Sr2GdMoO6 (P21/c)

The starting structure is Materials Project mp-1105454.

Method
VASP relaxed the atoms and the lattice in PBE+U, with PBE PAW potentials (O, Sr_sv, Mo_pv, Gd), a 520 eV cutoff, Gaussian smearing of 0.05 eV, U = 4.38 eV on Mo d, U = 6 eV on Gd f and 5×4×3 k-points along the computed cell's own vectors. The spins are collinear and spin–orbit coupling is left out, so no moment has an orbital part. An atom's moment is the part within a sphere round it, so the atoms' moments needn't add up to the cell's. In a test, a search of spin orders like the one below ended with antiparallel spins for three in four known antiferromagnets, and with parallel ones for seven in eight ferromagnets.

Computing times, on virtual CPUs of a shared Intel Xeon server
Method | k-points | Work | Runs | Total CPU time
PBE+U (VASP) | 5×4×3 | 1 cell of 20 atoms, relaxed | 4 | 14 h
A total includes any relaxation, mostly from another method's geometry, and further runs for band edges, spin states, other properties or references, whose cells and meshes can differ.

The PBE+U formation energy is against the pure elements, each relaxed by the same method but with no U on Mo. It includes the fitted corrections of Wang et al. (2021) that the Materials Project uses: −0.687 eV for each O and −3.202 eV for each Mo. In a test on known compounds, such values lay typically 0.05 eV per atom from measured enthalpies, and over 0.18 in one case of ten. It doesn't show whether the crystal is stable against other compounds.

Results
Net spin moment of the 20-atom cell: PBE+U gives 16.00 μB
Formation energy: PBE+U gives −3.067 eV/atom
Volume: PBE+U gives 14.59 Å³ per atom

In PBE+U the state given has parallel spins, and a gap at the computed k-points. Its spins started with sizes of 1 μB on Mo and 7 μB on Gd. The crystal was first relaxed from a start with parallel spins, and two other patterns of signs were then tried at that geometry. The first state is the one given. The nearest other had antiparallel spins that don't cancel, with a net moment of 12.00 μB for this cell, and lay within 1 meV per atom of Gd or Mo of it, above or below. So small a difference leaves the true order open. The relaxation kept the symmetry of the atoms and their starting spins. Any distortions of under 0.02 Å were then averaged out.

Structure
The crystal is monoclinic, P21/c (No. 14), with a = 5.900 Å, b = 6.006 Å, c = 10.101 Å, β = 125.4°. These and the sites are of the conventional cell, and the computed one has 20 atoms.

Element | Site | Position | Spin moment in PBE+U (μB)
O | 4e | 0.7774, 0.2971, 0.0462 | 0.01
O | 4e | 0.1481, 0.2695, 0.4485 | 0.01
O | 4e | 0.3142, 0.4754, 0.2259 | −0.03
Sr | 4e | 0.2338, 0.0379, 0.2498 | 0.00
Mo | 2c | 0, 0, 1/2 | 0.93
Gd | 2b | 1/2, 0, 0 | 6.84